Mo2V3Co (R-3m)

Mo2V3Co was derived from Mo2Mn3Co (R-3m) by replacing Mn by V.

We optimised the atoms and lattice with plane-wave r2SCAN in our DFT code, keeping the symmetry. We then ran all-electron LDA (VWN) (FLEUR) on the result. For comparison we relaxed it with PBEsol (our DFT code) and the machine-learned potential PET-OMat-S.

Computing times, on virtual CPUs of a shared AMD EPYC server
Method | k-points | One run
r2SCAN (our DFT code) | 10×10×10 | 52 s on 1 CPU
PBEsol (our DFT code) | 10×10×10 | 32 s on 1 CPU
LDA (VWN) (FLEUR) | 10×10×10 | not given
r2SCAN+rVV10 (our DFT code) | 10×10×10 | 72 s on 1 CPU
PET-OMat-S | n/a | under 1 s on 1 CPU
One run is the wall time to compute the 6-atom cell from scratch, at fixed geometry with those k-points, plus any analysis of its bands, orbitals and charges, which differs between methods.

The properties listed below are for a state with no moment on Co. The density of states is a broadened average over interpolated bands, and can be 20% or more from the value at the Fermi level itself. A review of the runs doubts the formation energy from r2SCAN (our DFT code) and r2SCAN+rVV10 (our DFT code), as the reference from which the result counts may be unsound.

data_Mo2V3Co
_symmetry_space_group_name_H-M 'R-3m'
_symmetry_Int_Tables_number 166
_cell_length_a 4.818
_cell_length_b 4.818
_cell_length_c 12.066
_cell_angle_alpha 90
_cell_angle_beta 90
_cell_angle_gamma 120
loop_
_atom_site_label
_atom_site_fract_x
_atom_site_fract_y
_atom_site_fract_z
V1 0 0.5 0.5
Co1 0 0 0
Mo1 0 0 0.3706

Property | Method and value
Formation energy (eV/atom) | r2SCAN gives 0.037, PBEsol gives −0.015, PET-OMat-S gives −0.011
Volume per atom (Å³) | r2SCAN gives 13.48, PBEsol gives 13.23, PET-OMat-S gives 13.75
Bulk modulus (GPa) | r2SCAN gives 238, PBEsol gives 242, PET-OMat-S gives 205
Density of states within 0.4 eV of E_F (states/eV per atom) | r2SCAN gives 1.23, PBEsol gives 1.30, LDA (VWN) gives 1.34
Shear modulus (GPa) | r2SCAN gives 76, PBEsol gives 78, PET-OMat-S gives 55
Debye temperature from elasticity (K) | r2SCAN gives 427, PBEsol gives 430, PET-OMat-S gives 366

It has no band gap in r2SCAN, and the states at the Fermi level are mainly V d and Mo d.

At 0 K, PBEsol finds no imaginary vibration at the zone centre. In r2SCAN it is unstable against its elements.